La9Rh2Sn3 (P-3m1)

This crystal was built from La9Co2Sn3 (P-3m1) by replacing Co by Fe, then replacing Fe by Rh.

r2SCAN: meta-GGA DFT (VASP), gave the structure
PBEsol: plane-wave DFT (Quantum ESPRESSO), relaxed for itself
PET-OMat-S: machine-learned potential, relaxed for itself

Computing times, on virtual CPUs of a shared Intel Xeon server
Method | k-points | One run
r2SCAN (VASP) | 5×5×4 | not given
PBEsol (Quantum ESPRESSO) | 5×5×4 | 6 min on 16 CPUs
mBEEF (VASP) | 5×5×4 | not given
PET-OMat-S | n/a | under 1 s on 1 CPU
One run is the wall time to compute the 14-atom cell from scratch, at fixed geometry with those k-points, plus any analysis of its bands, orbitals and charges, which differs between methods.

A machine-learned potential finds that this structure, once disturbed, distorts and gains at least 51 meV per atom. The density of states is a broadened average over interpolated bands, and can be 20% or more from the value at the Fermi level itself.

Property | r2SCAN | PBEsol | PET-OMat-S
Formation energy (eV/atom) | −0.629 | −0.512 | −0.518
Volume per atom (Å³) | 32.33 | 30.76 | 32.77
Density of states within 0.4 eV of E_F (states/eV per atom) | 0.90 | 0.89 | n/a

It has no band gap in r2SCAN, and the states at the Fermi level are mainly La d.

At 0 K, PET-OMat-S finds a vibration that is very soft or unstable.

data_La9Rh2Sn3
_symmetry_space_group_name_H-M 'P-3m1'
_symmetry_Int_Tables_number 164
_cell_length_a 7.526
_cell_length_b 7.526
_cell_length_c 9.229
_cell_angle_alpha 90
_cell_angle_beta 90
_cell_angle_gamma 120
loop_
_atom_site_label
_atom_site_fract_x
_atom_site_fract_y
_atom_site_fract_z
Rh1 0.3333 0.6667 0.1856
Sn1 0 0 0
Sn2 0.6667 0.3333 0.3349
La1 0 0.5 0
La2 0.1594 0.3188 0.3434